Relaxed structures: RuCoNi

In RuCoNi, every Co atom was replaced by Cu, Rh or Ir. Each began in the structure of RuCoNi, and the atoms and the lattice relaxed within its symmetry.

RuIrNi (I4mm), held on the lattice of RuCoNi, relaxed in PBEsol (VASP):
{"group": "I4mm", "cell": {"a": 2.552, "c": 10.465}, "sites": [["Ir", "2a", 0, 0, 0.6694], ["Ni", "2a", 0, 0, 0.3351], ["Ru", "2a", 0, 0, 0.9955]]}
